Relaxed structures: ScGe

In ScGe, a fraction x of the Sc atoms was replaced by Y. Every composition used one cell of 8 atoms with 4 of these sites, and the atoms and the lattice relaxed.

ScGe (P21/m), relaxed in vdW-DF2 (VASP):
{"group": "P2_1/m", "cell": {"a": 4.072, "b": 3.913, "c": 5.567, "beta": 111.44}, "sites": [["Ge", "2e", 0.4033, 0.75, 0.8072], ["Sc", "2e", 0.1323, 0.75, 0.2644]]}

ScGe (P21/m), relaxed in AM05 (VASP):
{"group": "P2_1/m", "cell": {"a": 3.985, "b": 3.74, "c": 5.391, "beta": 111.67}, "sites": [["Ge", "2e", 0.4099, 0.75, 0.8202], ["Sc", "2e", 0.1363, 0.75, 0.2728]]}

ScGe (P21/m), relaxed in HSE12 (our DFT code):
{"group": "P2_1/m", "cell": {"a": 4.015, "b": 3.744, "c": 5.424, "beta": 111.72}, "sites": [["Ge", "2e", 0.4107, 0.75, 0.8211], ["Sc", "2e", 0.137, 0.75, 0.274]]}

YSc3Ge4 (Cm), relaxed in PBEsol (our DFT code):
{"group": "Cm", "cell": {"a": 8.11, "b": 7.565, "c": 5.475, "beta": 111.75}, "sites": [["Ge", "2a", 0.1651, 0.5, 0.1663], ["Ge", "2a", 0.1726, 0, 0.1881], ["Ge", "4b", 0.0817, 0.2478, 0.825], ["Sc", "2a", 0.3088, 0, 0.7306], ["Sc", "4b", 0.443, 0.2493, 0.2731], ["Y", "2a", 0.3042, 0.5, 0.7187]]}

YSc3Ge4 (Cm), relaxed in AM05 (VASP):
{"group": "Cm", "cell": {"a": 8.118, "b": 7.576, "c": 5.484, "beta": 111.73}, "sites": [["Ge", "2a", 0.1653, 0.5, 0.1668], ["Ge", "2a", 0.1725, 0, 0.1879], ["Ge", "4b", 0.0816, 0.2477, 0.8247], ["Sc", "2a", 0.3089, 0, 0.7306], ["Sc", "4b", 0.443, 0.2493, 0.2731], ["Y", "2a", 0.3041, 0.5, 0.719]]}

YSc3Ge4 (Cm), relaxed in r2SCAN+SOC (our DFT code):
{"group": "Cm", "cell": {"a": 8.185, "b": 7.632, "c": 5.525, "beta": 111.76}, "sites": [["Ge", "2a", 0.1651, 0.5, 0.1663], ["Ge", "2a", 0.1728, 0, 0.1888], ["Ge", "4b", 0.0817, 0.2482, 0.825], ["Sc", "2a", 0.3084, 0, 0.7305], ["Sc", "4b", 0.443, 0.2493, 0.2728], ["Y", "2a", 0.3045, 0.5, 0.719]]}

YScGe2 (Pm), relaxed in r2SCAN (our DFT code):
{"group": "Pm", "cell": {"a": 4.165, "b": 3.866, "c": 5.613, "beta": 111.77}, "sites": [["Ge", "1a", 0.5877, 0, 0.175], ["Ge", "1b", 0.4142, 0.5, 0.8288], ["Sc", "1b", 0.1365, 0.5, 0.2733], ["Y", "1a", 0.8615, 0, 0.723]]}

YScGe2 (Pm), relaxed in PBEsol (our DFT code):
{"group": "Pm", "cell": {"a": 4.126, "b": 3.828, "c": 5.559, "beta": 111.78}, "sites": [["Ge", "1a", 0.5874, 0, 0.1746], ["Ge", "1b", 0.4143, 0.5, 0.8288], ["Sc", "1b", 0.1367, 0.5, 0.2737], ["Y", "1a", 0.8616, 0, 0.723]]}

YScGe2 (Pm), relaxed in vdW-DF2 (VASP):
{"group": "Pm", "cell": {"a": 4.214, "b": 4.031, "c": 5.759, "beta": 111.43}, "sites": [["Ge", "1a", 0.5944, 0, 0.1887], ["Ge", "1b", 0.4067, 0.5, 0.8134], ["Sc", "1b", 0.1333, 0.5, 0.2669], ["Y", "1a", 0.8656, 0, 0.7309]]}

YScGe2 (Pm), relaxed in AM05 (VASP):
{"group": "Pm", "cell": {"a": 4.129, "b": 3.833, "c": 5.568, "beta": 111.76}, "sites": [["Ge", "1a", 0.5876, 0, 0.1748], ["Ge", "1b", 0.4141, 0.5, 0.8285], ["Sc", "1b", 0.1367, 0.5, 0.2736], ["Y", "1a", 0.8616, 0, 0.7231]]}

YScGe2 (Pm), relaxed in r2SCAN+SOC (our DFT code):
{"group": "Pm", "cell": {"a": 4.165, "b": 3.865, "c": 5.614, "beta": 111.77}, "sites": [["Ge", "1a", 0.5877, 0, 0.1751], ["Ge", "1b", 0.4142, 0.5, 0.8287], ["Sc", "1b", 0.1366, 0.5, 0.2732], ["Y", "1a", 0.8615, 0, 0.723]]}

YScGe2 (started in Pm), relaxed in HSE06 (our DFT code):
{"group": "Amm2", "cell": {"a": 3.85, "b": 4.166, "c": 10.422}, "sites": [["Ge", "2a", 0, 0, 0.4146], ["Ge", "2b", 0.5, 0, 0.5871], ["Sc", "2a", 0, 0, 0.1372], ["Y", "2b", 0.5, 0, 0.8612]]}

YScGe2 (started in Pm), relaxed in HSE12 (our DFT code):
{"group": "Amm2", "cell": {"a": 3.843, "b": 4.163, "c": 10.411}, "sites": [["Ge", "2a", 0, 0, 0.4147], ["Ge", "2b", 0.5, 0, 0.587], ["Sc", "2a", 0, 0, 0.1373], ["Y", "2b", 0.5, 0, 0.8611]]}

Y3ScGe4 (Cm), relaxed in PBEsol (our DFT code):
{"group": "Cm", "cell": {"a": 8.377, "b": 7.74, "c": 5.641, "beta": 111.82}, "sites": [["Ge", "2a", 0.1641, 0.5, 0.1611], ["Ge", "2a", 0.1703, 0, 0.1796], ["Ge", "4b", 0.0825, 0.2482, 0.8286], ["Sc", "2a", 0.3082, 0, 0.7286], ["Y", "2a", 0.3044, 0.5, 0.7198], ["Y", "4b", 0.444, 0.2495, 0.2769]]}

Y3ScGe4 (Cm), relaxed in AM05 (VASP):
{"group": "Cm", "cell": {"a": 8.381, "b": 7.75, "c": 5.649, "beta": 111.8}, "sites": [["Ge", "2a", 0.1643, 0.5, 0.1616], ["Ge", "2a", 0.1702, 0, 0.1793], ["Ge", "4b", 0.0824, 0.248, 0.8284], ["Sc", "2a", 0.3083, 0, 0.7286], ["Y", "2a", 0.3044, 0.5, 0.72], ["Y", "4b", 0.444, 0.2495, 0.2768]]}

Y3ScGe4 (Cm), relaxed in r2SCAN+SOC (our DFT code):
{"group": "Cm", "cell": {"a": 8.458, "b": 7.82, "c": 5.698, "beta": 111.82}, "sites": [["Ge", "2a", 0.1641, 0.5, 0.161], ["Ge", "2a", 0.1705, 0, 0.1807], ["Ge", "4b", 0.0823, 0.2486, 0.828], ["Sc", "2a", 0.308, 0, 0.7285], ["Y", "2a", 0.3048, 0.5, 0.7205], ["Y", "4b", 0.444, 0.2494, 0.2767]]}

YGe (P21/m), relaxed in r2SCAN (our DFT code):
{"group": "P2_1/m", "cell": {"a": 4.286, "b": 3.955, "c": 5.775, "beta": 111.78}, "sites": [["Ge", "2e", 0.415, 0.75, 0.8304], ["Y", "2e", 0.1383, 0.75, 0.2767]]}

YGe (P21/m), relaxed in PBEsol (our DFT code):
{"group": "P2_1/m", "cell": {"a": 4.246, "b": 3.91, "c": 5.715, "beta": 111.8}, "sites": [["Ge", "2e", 0.4155, 0.75, 0.8312], ["Y", "2e", 0.1385, 0.75, 0.2771]]}

YGe (P21/m), relaxed in vdW-DF2 (VASP):
{"group": "P2_1/m", "cell": {"a": 4.311, "b": 4.147, "c": 5.933, "beta": 111.29}, "sites": [["Ge", "2e", 0.4071, 0.75, 0.8137], ["Y", "2e", 0.1346, 0.75, 0.2697]]}

YGe (P21/m), relaxed in AM05 (VASP):
{"group": "P2_1/m", "cell": {"a": 4.248, "b": 3.914, "c": 5.723, "beta": 111.78}, "sites": [["Ge", "2e", 0.4154, 0.75, 0.8311], ["Y", "2e", 0.1384, 0.75, 0.277]]}

YGe (P21/m), relaxed in r2SCAN+SOC (our DFT code):
{"group": "P2_1/m", "cell": {"a": 4.286, "b": 3.954, "c": 5.776, "beta": 111.78}, "sites": [["Ge", "2e", 0.4151, 0.75, 0.8304], ["Y", "2e", 0.1383, 0.75, 0.2767]]}

YGe (P21/m), relaxed in HSE06 (our DFT code):
{"group": "P2_1/m", "cell": {"a": 4.289, "b": 3.938, "c": 5.771, "beta": 111.81}, "sites": [["Ge", "2e", 0.4157, 0.75, 0.8316], ["Y", "2e", 0.1387, 0.75, 0.2773]]}

YGe (P21/m), relaxed in HSE12 (our DFT code):
{"group": "P2_1/m", "cell": {"a": 4.288, "b": 3.932, "c": 5.766, "beta": 111.82}, "sites": [["Ge", "2e", 0.4159, 0.75, 0.8319], ["Y", "2e", 0.1387, 0.75, 0.2774]]}
